Relaxed structures: Ta3V2C5

Films of Ta3V2C5 with (001) faces were cut to different thicknesses. Each has the bulk's composition, and bare surfaces. Indices refer to the conventional cell of the ordered crystal (Immm). On the cubic axes of the simpler crystal in which V and Ta aren't told apart, (001) is of the type {110}. The in-plane lattice was held at the bulk's, and all atoms relaxed.

The (001) surface of Ta3V2C5 (Immm), 7.7 Å film, relaxed in PBEsol (Quantum ESPRESSO):
10
Lattice="4.344 0 0 0 3.0641 0 0 0 19.0966" pbc="T T F"
C 0 1.532 6.502
Ta 2.172 1.532 6.647
V 0 0 8.023
C 2.172 0 8.004
C 0 1.532 9.548
Ta 2.172 1.532 9.548
V 0 0 11.074
C 2.172 0 11.092
Ta 2.172 1.532 12.449
C 0 1.532 12.595

The (001) surface of Ta3V2C5 (Immm), 15.3 Å film, relaxed in PBEsol (Quantum ESPRESSO):
20
Lattice="4.344 0 0 0 3.0641 0 0 0 26.7518" pbc="T T F"
C 0 1.532 6.525
Ta 2.172 1.532 6.639
V 0 0 8.009
C 2.172 0 8.006
C 0 1.532 9.558
Ta 2.172 1.532 9.564
V 0 0 11.042
C 2.172 0 11.081
C 0 1.532 12.55
Ta 2.172 1.532 12.604
Ta 0 0 14.148
C 2.172 0 14.202
C 0 1.532 15.671
V 2.172 1.532 15.71
Ta 0 0 17.188
C 2.172 0 17.194
C 0 1.532 18.746
V 2.172 1.532 18.743
Ta 0 0 20.113
C 2.172 0 20.227

The (001) surface of Ta3V2C5 (Immm), 23.0 Å film, relaxed in PBEsol (Quantum ESPRESSO):
30
Lattice="4.344 0 0 0 3.0641 0 0 0 34.4071" pbc="T T F"
C 0 1.532 6.523
Ta 2.172 1.532 6.644
V 0 0 8.017
C 2.172 0 8.012
C 0 1.532 9.562
Ta 2.172 1.532 9.566
V 0 0 11.047
C 2.172 0 11.087
C 0 1.532 12.553
Ta 2.172 1.532 12.606
Ta 0 0 14.157
C 2.172 0 14.207
C 0 1.532 15.678
V 2.172 1.532 15.714
Ta 0 0 17.204
C 2.172 0 17.204
C 0 1.532 18.729
V 2.172 1.532 18.693
Ta 0 0 20.25
C 2.172 0 20.201
Ta 2.172 1.532 21.801
C 0 1.532 21.854
C 2.172 0 23.32
V 0 0 23.361
C 0 1.532 24.845
Ta 2.172 1.532 24.841
V 0 0 26.39
C 2.172 0 26.395
Ta 2.172 1.532 27.763
C 0 1.532 27.884
